Relaxed structures: Ir5Rh4Co

The amount of Ag in Ir5Rh4Co was varied, by putting it in place of one Ir atom (site 2 of 3) in cells of 20 and 10 atoms. In each cell the atoms and the lattice relaxed.

Ir5Rh4Co (P4/mmm), spin-polarized, relaxed in r2SCAN:
{"group": "P4/mmm", "cell": {"a": 2.697, "c": 18.821}, "sites": [["Co", "1a", 0, 0, 0], ["Ir", "1d", 0.5, 0.5, 0.5], ["Ir", "2h", 0.5, 0.5, 0.0928], ["Ir", "2h", 0.5, 0.5, 0.2962], ["Rh", "2g", 0, 0, 0.1951], ["Rh", "2g", 0, 0, 0.3983]]}

Ir5Rh4Co (P4/mmm), spin-polarized, relaxed in HSE06:
{"group": "P4/mmm", "cell": {"a": 2.681, "c": 18.974}, "sites": [["Co", "1a", 0, 0, 0], ["Ir", "1d", 0.5, 0.5, 0.5], ["Ir", "2h", 0.5, 0.5, 0.0988], ["Ir", "2h", 0.5, 0.5, 0.2983], ["Rh", "2g", 0, 0, 0.1984], ["Rh", "2g", 0, 0, 0.3997]]}

Ir5Rh4Co (P4/mmm), spin-polarized, relaxed in HSE12s:
{"group": "P4/mmm", "cell": {"a": 2.677, "c": 19.043}, "sites": [["Co", "1a", 0, 0, 0], ["Ir", "1d", 0.5, 0.5, 0.5], ["Ir", "2h", 0.5, 0.5, 0.102], ["Ir", "2h", 0.5, 0.5, 0.2998], ["Rh", "2g", 0, 0, 0.2005], ["Rh", "2g", 0, 0, 0.4006]]}

Ag substituting for Ir (site 2 of 3) in Ir5Rh4Co (P4/mmm), 10% Ag, spin-polarized, relaxed in r2SCAN:
20
Lattice="-2.704 2.704 0 -2.704 -2.704 0 2.704 0 18.9169" pbc="T T T"
Ir -1.352 1.352 1.7
Ag -1.352 -1.352 1.775
Rh -2.704 0 3.778
Rh 0 0 3.778
Ir -1.352 -1.352 5.624
Ir -1.352 1.352 5.641
Rh -2.704 0 7.554
Rh 0 0 7.554
Ir -1.352 -1.352 9.473
Ir -1.352 1.352 9.468
Rh -2.704 0 11.382
Rh 0 0 11.382
Ir -1.352 -1.352 13.296
Ir -1.352 1.352 13.301
Rh -2.704 0 15.196
Rh 0 0 15.196
Ir -1.352 -1.352 17.137
Ir -1.352 1.352 17.123
Co -2.704 0 18.865
Co 0 0 18.865

Ag substituting for Ir (site 2 of 3) in Ir5Rh4Co (P4/mmm), 10% Ag, spin-polarized, relaxed in PBEsol:
20
Lattice="-2.6867 2.6867 0 -2.6867 -2.6867 0 2.6867 0 18.8148" pbc="T T T"
Ag -1.343 -1.343 1.743
Ir -1.343 1.343 1.71
Rh -2.687 0 3.738
Rh 0 0 3.738
Ir -1.343 -1.343 5.586
Ir -1.343 1.343 5.603
Rh -2.687 0 7.508
Rh 0 0 7.508
Ir -1.343 -1.343 9.42
Ir -1.343 1.343 9.417
Rh -2.687 0 11.324
Rh 0 0 11.324
Ir -1.343 -1.343 13.231
Ir -1.343 1.343 13.232
Rh -2.687 0 15.13
Rh 0 0 15.13
Ir -1.343 -1.343 17.058
Ir -1.343 1.343 17.054
Co -2.687 0 18.754
Co 0 0 18.754

Ag substituting for Ir (site 2 of 3) in Ir5Rh4Co (P4/mmm), 20% Ag, spin-polarized, relaxed in r2SCAN:
10
Lattice="2.7093 0 0 0 2.7093 0 0 0 19.1364" pbc="T T T"
Ag 1.355 1.355 1.805
Rh 0 0 3.947
Ir 1.355 1.355 5.766
Rh 0 0 7.692
Ir 1.355 1.355 9.604
Rh 0 0 11.509
Ir 1.355 1.355 13.421
Rh 0 0 15.311
Ir 1.355 1.355 17.258
Co 0 0 18.939

Ag substituting for Ir (site 2 of 3) in Ir5Rh4Co (P4/mmm), 20% Ag, spin-polarized, relaxed in PBEsol:
10
Lattice="2.6922 0 0 0 2.6922 0 0 0 18.9492" pbc="T T T"
Ag 1.346 1.346 1.757
Rh 0 0 3.864
Ir 1.346 1.346 5.68
Rh 0 0 7.6
Ir 1.346 1.346 9.506
Rh 0 0 11.404
Ir 1.346 1.346 13.307
Rh 0 0 15.197
Ir 1.346 1.346 17.137
Co 0 0 18.769
